Ru2TiAl3 (Amm2)

Ru2TiAl3 was derived from RuAl2 (I4/mmm) by replacing 25% of the Al by Ti in an ordered pattern.

How was it computed?
Structure relaxed by r2SCAN in a DFT program. Relaxed separately: PBEsol and the machine-learned potential PET-OMat-S.

Computing times, on virtual CPUs of a shared Intel Xeon server
Method | k-points | One run
r2SCAN | 8×9×9 | 2.3 min on 1 CPU
PBEsol | 8×9×9 | 68 s on 1 CPU
PET-OMat-S | n/a | under 1 s on 1 CPU
One run is the wall time to compute the 6-atom cell from scratch, at fixed geometry with those k-points, plus any analysis of its bands, orbitals and charges, which differs between methods.

The density of states is a broadened average over interpolated bands, and can be 20% or more from the value at the Fermi level itself.

Where are the atoms?
The crystal is orthorhombic (Amm2). Its primitive cell in fractional coordinates:
a, b, c = 4.393, 4.412, 4.93 Å; α, β, γ = 116.58°, 90°, 90°
Ti 0 0.3464 0.6928
Al 0.5 0.8408 0.6815
Al 0.5 0.1547 0.3094
Al 0 0.6592 0.3184
Ru 0 0 0.9999
Ru 0.5 0.499 0.9979

What is known of its stability?
At 0 K, r2SCAN finds no imaginary vibration at the zone centre. Its r2SCAN energy of mixing from RuAl2 and RuTi2 in the I4/mmm structure is +39 meV/atom.

What does the calculation predict?
Property | r2SCAN | PBEsol | PET-OMat-S
Formation energy (eV/atom) | −0.668 | −0.588 | −0.599
Volume per atom (Å³) | 14.24 | 14.12 | 14.52
Bulk modulus (GPa) | n/a | n/a | 154
Density of states within 0.4 eV of E_F (states/eV per atom) | 0.54 | 0.57 | n/a

It has no band gap in r2SCAN, and the states at the Fermi level are mainly Ti d and Ru d.